Crystal record: Ta4WMo (P4/mmm)

The starting structure is a calculated one from the Alexandria database (agm005813096).

How was it computed?
The geometry is from r2SCAN (our DFT code, 500 eV cutoff) under symmetry constraints. Values from PBEsol (our DFT code) follow a separate relaxation.

Computing times, on virtual CPUs of a shared AMD EPYC server
Method | k-points | One run
r2SCAN (our DFT code) | 12×12×4 | 61 s on 1 CPU
PBEsol (our DFT code) | 12×12×4 | 34 s on 1 CPU
MS-PBEl (VASP) | 12×12×4 | not given
SCAN (VASP) | 12×12×4 | not given
HSE06 (our DFT code) | 10×10×3 | 38 s on 4 CPUs
PBEsol+DMFT (w2dynamics) | 12×12×4 | not given
One run is the wall time to compute the 6-atom cell from scratch, at fixed geometry with those k-points, plus any analysis of its bands, orbitals and charges, which differs between methods. DMFT's k-points and times are for primitive cells, which can have fewer atoms, and one run covers its bands and all the iterations of its loop.

The plasma energy is the unscreened one, from the bands' slopes on the Fermi surface, which was sampled on a fine grid of its own, and not on the k-mesh. It is not the plasmon's energy, which is shifted by transitions between bands. Among metals that have been measured, Drude fits to optical data mostly come within 10% of such values for simple and noble metals. They are up to about 40% lower for transition metals and their compounds, and lower still for strongly correlated ones. The mean over directions is a root mean square. Spin-orbit coupling can matter with Ta and W: in tests on metals with 5d elements, it lowered the plasma energy by 5% typically and 17% at most. The resistivity is only the part that phonons cause in a perfect, ordered crystal, by the Boltzmann equation with harmonic phonons and no thermal expansion. In tests, half of 74 compounds measured 1.1 to 2 times r2SCAN's value, or 1.2 to 2.1 times PBEsol's, in part from their defects. A quarter measured more, carbides often several times as much, and a few about a third less than was computed. Spin-orbit coupling is left out, and can matter with Ta or W: in tests with Ta, W, Re, Ir and Pt, leaving it out put the resistivity 4 to 36% low. The mean over directions is the inverse of the mean conductivity, and is near a polycrystal's value.

Where are the atoms?
{"space_group": "P4/mmm (No. 123)", "abc_angstrom": [3.237, 3.237, 9.84], "angles": [90, 90, 90], "sites": [["Mo", "1d", 0.5, 0.5, 0.5], ["Ta", "2g", 0, 0, 0.3412], ["Ta", "2h", 0.5, 0.5, 0.1604], ["W", "1a", 0, 0, 0]]}

What is known of its stability?
At 0 K, r2SCAN finds no imaginary vibration in a supercell of 192 atoms.

What does the calculation predict?
Method | Formation energy (eV/atom) | Volume per atom (Å³) | Resistivity from phonons at 300 K (mean over directions), in μΩ cm | Drude plasma energy (mean over directions), in eV
r2SCAN | −0.114 | 17.18 | 13.0 | 6.68
PBEsol | −0.108 | 16.84 | 10.7 | 7.02

It has no band gap in r2SCAN. It has none in HSE06 either. Dynamical mean-field theory (PBEsol+DMFT in w2dynamics; U = 3.2 eV and J = 0.53 eV on Mo d) describes the paramagnet at 600 K. Such results depend on U and J. The paramagnet is a Fermi liquid. It has a mass enhancement of 1.0 and no large unscreened d moment.